Relaxed structures: YTaO4

Films of YTaO4 with (010) faces were cut to different thicknesses. Each has the bulk's composition, and bare surfaces. Indices refer to the conventional cell of the ordered crystal (P2/c). The in-plane lattice was held at the bulk's, and all atoms relaxed.

The (010) surface of YTaO4 (P2/c), 5.5 Å film, relaxed in PBE (GPAW):
12
Lattice="5.3264 -0.0023 0 -0.5808 5.1109 0 0 0 17.5625" pbc="T T F"
O 2.306 2.735 6.5
O 4.326 4.928 6.5
Y 0.943 1.277 7.464
Ta 3.316 3.832 7.591
O 4.684 2.592 8.312
O 1.947 5.071 8.312
O 2.021 2.593 9.25
O 4.611 5.07 9.25
Ta 0.653 3.833 9.971
Y 3.606 1.276 10.098
O 4.969 2.734 11.062
O 1.663 4.929 11.062
